Relaxed structures: TiWN

In TiWN, every Ti atom was replaced by V, Zr or Hf. Each began in the structure of TiWN, and the atoms and the lattice relaxed within its symmetry.

VWN (Cm), relaxed in LDA (VASP):
{"group": "Cm", "cell": {"a": 4.964, "b": 8.628, "c": 4.641, "beta": 90.23}, "sites": [["N", "2a", 0.4811, 0.5, 0.9921], ["N", "4b", 0.0093, 0.3341, 0.5063], ["V", "2a", 0.172, 0.5, 0.2511], ["V", "4b", 0.3383, 0.3346, 0.7487], ["W", "2a", 0.3251, 0, 0.7507], ["W", "4b", 0.1633, 0.1634, 0.248]]}

HfWN (Cm), held on the lattice of TiWN, relaxed in r2SCAN (VASP):
{"group": "Cm", "cell": {"a": 5.123, "b": 8.886, "c": 4.778, "beta": 90.23}, "sites": [["Hf", "2a", 0.156, 0.5, 0.7661], ["Hf", "4b", 0.3356, 0.3293, 0.2412], ["N", "2a", 0.0072, 0, 0.9921], ["N", "4b", 0.4993, 0.1659, 0.5052], ["W", "2a", 0.3277, 0, 0.2484], ["W", "4b", 0.1695, 0.1629, 0.7502]]}

HfWN (Cm), held on the lattice of TiWN, relaxed in LDA (VASP):
{"group": "Cm", "cell": {"a": 5.06, "b": 8.777, "c": 4.726, "beta": 90.22}, "sites": [["Hf", "2a", 0.157, 0.5, 0.7657], ["Hf", "4b", 0.3348, 0.3298, 0.2411], ["N", "2a", 0.0089, 0, 0.9923], ["N", "4b", 0.4989, 0.1662, 0.5055], ["W", "2a", 0.3287, 0, 0.25], ["W", "4b", 0.1691, 0.1635, 0.7494]]}
